Relaxed structures: Mg5ZnO6

In Mg5ZnO6, every O atom was replaced by S or Se. Each began in the structure of Mg5ZnO6, and the atoms and the lattice relaxed within its symmetry.

Mg5ZnO6 (P4/mmm), relaxed in PBEsol (VASP):
{"group": "P4/mmm", "cell": {"a": 2.986, "c": 12.658}, "sites": [["Mg", "1c", 0.5, 0.5, 0], ["Mg", "2g", 0, 0, 0.1658], ["Mg", "2h", 0.5, 0.5, 0.3335], ["O", "1a", 0, 0, 0], ["O", "1d", 0.5, 0.5, 0.5], ["O", "2g", 0, 0, 0.3313], ["O", "2h", 0.5, 0.5, 0.1662], ["Zn", "1b", 0, 0, 0.5]]}

Mg5ZnS6 (P4/mmm), relaxed in PBEsol (VASP):
{"group": "P4/mmm", "cell": {"a": 3.644, "c": 15.455}, "sites": [["Mg", "1c", 0.5, 0.5, 0], ["Mg", "2g", 0, 0, 0.168], ["Mg", "2h", 0.5, 0.5, 0.3358], ["S", "1a", 0, 0, 0], ["S", "1d", 0.5, 0.5, 0.5], ["S", "2g", 0, 0, 0.3369], ["S", "2h", 0.5, 0.5, 0.1678], ["Zn", "1b", 0, 0, 0.5]]}
